Relaxed structures: In3As2Sb

In In3As2Sb, every In atom was replaced by Al or Ga. Each began in the structure of In3As2Sb, and the atoms and the lattice relaxed within its symmetry.

In3As2Sb (P3m1), relaxed in WC (GPAW):
{"group": "P3m1", "cell": {"a": 4.397, "c": 10.786}, "sites": [["As", "1a", 0, 0, 0.9932], ["As", "1c", "2/3", "1/3", 0.6723], ["In", "1a", 0, 0, 0.2366], ["In", "1b", "1/3", "2/3", 0.5957], ["In", "1c", "2/3", "1/3", 0.917], ["Sb", "1b", "1/3", "2/3", 0.3353]]}

In3As2Sb (P3m1), relaxed in rSCAN (VASP):
{"group": "P3m1", "cell": {"a": 4.428, "c": 10.857}, "sites": [["As", "1a", 0, 0, 0.9933], ["As", "1c", "2/3", "1/3", 0.6725], ["In", "1a", 0, 0, 0.2366], ["In", "1b", "1/3", "2/3", 0.596], ["In", "1c", "2/3", "1/3", 0.9167], ["Sb", "1b", "1/3", "2/3", 0.335]]}

Al3As2Sb (P3m1), relaxed in WC (GPAW):
{"group": "P3m1", "cell": {"a": 4.128, "c": 10.127}, "sites": [["Al", "1a", 0, 0, 0.2352], ["Al", "1b", "1/3", "2/3", 0.5973], ["Al", "1c", "2/3", "1/3", 0.9166], ["As", "1a", 0, 0, 0.9921], ["As", "1c", "2/3", "1/3", 0.6732], ["Sb", "1b", "1/3", "2/3", 0.3356]]}

Al3As2Sb (P3m1), relaxed in rSCAN (VASP):
{"group": "P3m1", "cell": {"a": 4.132, "c": 10.143}, "sites": [["Al", "1a", 0, 0, 0.2346], ["Al", "1b", "1/3", "2/3", 0.5978], ["Al", "1c", "2/3", "1/3", 0.9165], ["As", "1a", 0, 0, 0.9921], ["As", "1c", "2/3", "1/3", 0.6736], ["Sb", "1b", "1/3", "2/3", 0.3354]]}

Ga3As2Sb (P3m1), relaxed in WC (GPAW):
{"group": "P3m1", "cell": {"a": 4.126, "c": 10.114}, "sites": [["As", "1a", 0, 0, 0.9936], ["As", "1c", "2/3", "1/3", 0.6727], ["Ga", "1a", 0, 0, 0.2367], ["Ga", "1b", "1/3", "2/3", 0.5956], ["Ga", "1c", "2/3", "1/3", 0.917], ["Sb", "1b", "1/3", "2/3", 0.3343]]}

Ga3As2Sb (P3m1), relaxed in rSCAN (VASP):
{"group": "P3m1", "cell": {"a": 4.123, "c": 10.118}, "sites": [["As", "1a", 0, 0, 0.9939], ["As", "1c", "2/3", "1/3", 0.6734], ["Ga", "1a", 0, 0, 0.236], ["Ga", "1b", "1/3", "2/3", 0.5958], ["Ga", "1c", "2/3", "1/3", 0.917], ["Sb", "1b", "1/3", "2/3", 0.3338]]}

Ga3As2Sb (P3m1), held on the lattice of In3As2Sb, relaxed in WC (GPAW):
{"group": "P3m1", "cell": {"a": 4.4, "c": 10.78}, "sites": [["As", "1a", 0, 0, 0.9954], ["As", "1c", "2/3", "1/3", 0.6738], ["Ga", "1a", 0, 0, 0.237], ["Ga", "1b", "1/3", "2/3", 0.5956], ["Ga", "1c", "2/3", "1/3", 0.9169], ["Sb", "1b", "1/3", "2/3", 0.3313]]}

Ga3As2Sb (P3m1), held on the lattice of In3As2Sb, relaxed in rSCAN (VASP):
{"group": "P3m1", "cell": {"a": 4.429, "c": 10.86}, "sites": [["As", "1a", 0, 0, 0.9958], ["As", "1c", "2/3", "1/3", 0.6746], ["Ga", "1a", 0, 0, 0.2367], ["Ga", "1b", "1/3", "2/3", 0.5957], ["Ga", "1c", "2/3", "1/3", 0.9176], ["Sb", "1b", "1/3", "2/3", 0.3296]]}
